Relaxed structures: Zr2AgIn

In Zr2AgIn, every In atom was replaced by Al, Zn or Ga. Each began in the structure of Zr2AgIn, and the atoms and the lattice relaxed within its symmetry.

Zr2AgIn (Pmm2), relaxed in r2SCAN (our DFT code):
{"group": "Pmm2", "cell": {"a": 3.153, "b": 5.062, "c": 5.259}, "sites": [["Ag", "1c", 0.5, 0, 0.509], ["In", "1d", 0.5, 0.5, 0.8726], ["Zr", "1a", 0, 0, 0.9927], ["Zr", "1b", 0, 0.5, 0.3754]]}

Zr2AgIn (Pmm2), relaxed in LDA (CP2K):
{"group": "Pmm2", "cell": {"a": 3.044, "b": 4.981, "c": 5.206}, "sites": [["Ag", "1c", 0.5, 0, 0.515], ["In", "1d", 0.5, 0.5, 0.8645], ["Zr", "1a", 0, 0, 0.0028], ["Zr", "1b", 0, 0.5, 0.3675]]}

Zr2AgAl (Pmm2), unstable to distortion according to a learned potential, relaxed in r2SCAN (our DFT code):
{"group": "Pmm2", "cell": {"a": 3.077, "b": 4.951, "c": 5.148}, "sites": [["Ag", "1c", 0.5, 0, 0.5104], ["Al", "1d", 0.5, 0.5, 0.8785], ["Zr", "1a", 0, 0, 0.9838], ["Zr", "1b", 0, 0.5, 0.377]]}

Zr2AgAl (Pmm2), unstable to distortion according to a learned potential, relaxed in LDA (CP2K):
{"group": "Pmm2", "cell": {"a": 2.974, "b": 4.887, "c": 5.091}, "sites": [["Ag", "1c", 0.5, 0, 0.5146], ["Al", "1d", 0.5, 0.5, 0.8737], ["Zr", "1a", 0, 0, 0.991], ["Zr", "1b", 0, 0.5, 0.3705]]}

Zr2AgZn (Pmm2), relaxed in r2SCAN (our DFT code):
{"group": "Pmm2", "cell": {"a": 3.0, "b": 4.943, "c": 5.159}, "sites": [["Ag", "1c", 0.5, 0, 0.5058], ["Zn", "1d", 0.5, 0.5, 0.8795], ["Zr", "1a", 0, 0, 0.981], ["Zr", "1b", 0, 0.5, 0.3834]]}

Zr2AgZn (Pmm2), relaxed in LDA (CP2K):
{"group": "Pmm2", "cell": {"a": 2.926, "b": 4.826, "c": 5.096}, "sites": [["Ag", "1c", 0.5, 0, 0.5142], ["Zn", "1d", 0.5, 0.5, 0.8704], ["Zr", "1a", 0, 0, 0.9894], ["Zr", "1b", 0, 0.5, 0.3757]]}

Zr2AgGa (Pmm2), unstable to distortion according to a learned potential, relaxed in r2SCAN (our DFT code):
{"group": "Pmm2", "cell": {"a": 3.119, "b": 4.919, "c": 5.046}, "sites": [["Ag", "1c", 0.5, 0, 0.4932], ["Ga", "1d", 0.5, 0.5, 0.8937], ["Zr", "1a", 0, 0, 0.9706], ["Zr", "1b", 0, 0.5, 0.3922]]}

Zr2AgGa (Pmm2), unstable to distortion according to a learned potential, relaxed in LDA (CP2K):
{"group": "Pmm2", "cell": {"a": 3.028, "b": 4.842, "c": 4.987}, "sites": [["Ag", "1c", 0.5, 0, 0.5017], ["Ga", "1d", 0.5, 0.5, 0.8858], ["Zr", "1a", 0, 0, 0.9792], ["Zr", "1b", 0, 0.5, 0.383]]}

Zr2AgAl (Pmm2), held on the lattice of Zr2AgIn, relaxed in PBEsol (our DFT code):
{"group": "Pmm2", "cell": {"a": 3.088, "b": 5.013, "c": 5.238}, "sites": [["Ag", "1c", 0.5, 0, 0.5122], ["Al", "1d", 0.5, 0.5, 0.8774], ["Zr", "1a", 0, 0, 0.9864], ["Zr", "1b", 0, 0.5, 0.3737]]}

Zr2AgAl (Pmm2), held on the lattice of Zr2AgIn, relaxed in r2SCAN (our DFT code):
{"group": "Pmm2", "cell": {"a": 3.153, "b": 5.062, "c": 5.259}, "sites": [["Ag", "1c", 0.5, 0, 0.5069], ["Al", "1d", 0.5, 0.5, 0.8833], ["Zr", "1a", 0, 0, 0.9794], ["Zr", "1b", 0, 0.5, 0.3801]]}

Zr2AgAl (Pmm2), held on the lattice of Zr2AgIn, relaxed in LDA (CP2K):
{"group": "Pmm2", "cell": {"a": 3.044, "b": 4.981, "c": 5.206}, "sites": [["Ag", "1c", 0.5, 0, 0.5124], ["Al", "1d", 0.5, 0.5, 0.8775], ["Zr", "1a", 0, 0, 0.9872], ["Zr", "1b", 0, 0.5, 0.3726]]}
